Relaxed structures: Sc4AlN5

In Sc4AlN5, every Sc atom was replaced by Y or In. Each began in the structure of Sc4AlN5, and the atoms and the lattice relaxed within its symmetry.

Sc4AlN5 (I4/mmm), relaxed in r2SCAN (VASP):
{"group": "I4/mmm", "cell": {"a": 3.15, "c": 22.03}, "sites": [["Al", "2b", 0, 0, 0.5], ["N", "2a", 0, 0, 0], ["N", "4e", 0, 0, 0.199], ["N", "4e", 0, 0, 0.4066], ["Sc", "4e", 0, 0, 0.0954], ["Sc", "4e", 0, 0, 0.3016]]}

Sc4AlN5 (I4/mmm), relaxed in revPBE (SIESTA):
{"group": "I4/mmm", "cell": {"a": 3.171, "c": 22.214}, "sites": [["Al", "2b", 0, 0, 0.5], ["N", "2a", 0, 0, 0], ["N", "4e", 0, 0, 0.199], ["N", "4e", 0, 0, 0.406], ["Sc", "4e", 0, 0, 0.0956], ["Sc", "4e", 0, 0, 0.3014]]}

In4AlN5 (I4/mmm), unstable to distortion according to a learned potential, relaxed in r2SCAN (VASP):
{"group": "I4/mmm", "cell": {"a": 3.238, "c": 22.746}, "sites": [["Al", "2b", 0, 0, 0.5], ["In", "4e", 0, 0, 0.095], ["In", "4e", 0, 0, 0.3026], ["N", "2a", 0, 0, 0], ["N", "4e", 0, 0, 0.1984], ["N", "4e", 0, 0, 0.409]]}

In4AlN5 (I4/mmm), unstable to distortion according to a learned potential, relaxed in revPBE (SIESTA):
{"group": "I4/mmm", "cell": {"a": 3.298, "c": 23.175}, "sites": [["Al", "2b", 0, 0, 0.5], ["In", "4e", 0, 0, 0.0947], ["In", "4e", 0, 0, 0.3026], ["N", "2a", 0, 0, 0], ["N", "4e", 0, 0, 0.1985], ["N", "4e", 0, 0, 0.4095]]}

Y4AlN5 (I4/mmm), held on the lattice of Sc4AlN5, relaxed in PBEsol (VASP):
{"group": "I4/mmm", "cell": {"a": 3.127, "c": 21.906}, "sites": [["Al", "2b", 0, 0, 0.5], ["N", "2a", 0, 0, 0], ["N", "4e", 0, 0, 0.1996], ["N", "4e", 0, 0, 0.41], ["Y", "4e", 0, 0, 0.0951], ["Y", "4e", 0, 0, 0.3025]]}
